Crystal record: Ba5AuAg4 (P4/mmm)

The starting structure is a calculated one from the Alexandria database (agm003643382).

Method
We optimised the atoms and lattice with plane-wave r2SCAN in our DFT code, keeping the symmetry. We then ran the hybrid HSE06 (our DFT code) on the result. For comparison we relaxed it with PBEsol (our DFT code) and the machine-learned potential PET-MAD-S 1.6.

Computing times, on virtual CPUs of a shared AMD EPYC server
Method | k-points | One run
r2SCAN (our DFT code) | 8×8×2 | 93 s on 1 CPU
r2SCAN (VASP) | 8×8×2 | not given
PBEsol (our DFT code) | 8×8×2 | 60 s on 1 CPU
mBEEF (VASP) | 8×8×2 | not given
r2SCAN+rVV10 (our DFT code) | 8×8×2 | 49 s on 1 CPU
HSE06 (our DFT code) | 8×8×2 | 67 s on 8 CPUs
HISS (our DFT code) | 8×8×2 | 59 s on 8 CPUs
PET-MAD-S 1.6 | n/a | under 1 s on 1 CPU
One run is the wall time to compute the 10-atom cell from scratch, at fixed geometry with those k-points, plus any analysis of its bands, orbitals and charges, which differs between methods.

HSE06 tends to make a metal's bands too wide and its moments too large, so a GGA is often nearer to measurement. The density of states is a broadened average over interpolated bands, and can be 20% or more from the value at the Fermi level itself.

Structure
The crystal is tetragonal (P4/mmm). Its primitive cell in extended XYZ format, in Å:
10
Lattice="4.0715 0 0 0 4.0715 0 0 0 20.237" pbc="T T T"
Ag 2.036 2.036 2.044
Ag 2.036 2.036 18.193
Ag 2.036 2.036 6.105
Ag 2.036 2.036 14.132
Ba 0 0 0
Ba 0 0 4.078
Ba 0 0 16.159
Ba 0 0 8.19
Ba 0 0 12.047
Au 2.036 2.036 10.119

Properties
Property | r2SCAN | HSE06 | PBEsol | PET-MAD-S 1.6
Formation energy (eV/atom) | −0.336 | n/a | −0.291 | −0.370
Volume per atom (Å³) | 33.55 | n/a | 31.56 | 32.90
Bulk modulus (GPa) | n/a | n/a | 30 | 32
Density of states at E_F (states/eV per atom) | 0.86 | 0.77 | 0.85 | n/a
Highest phonon at Γ (cm⁻¹) | n/a | n/a | 97 | 101

It has no band gap in r2SCAN. It has none in HSE06 or HISS either.

Stability
At 0 K, PBEsol finds no imaginary vibration at the zone centre.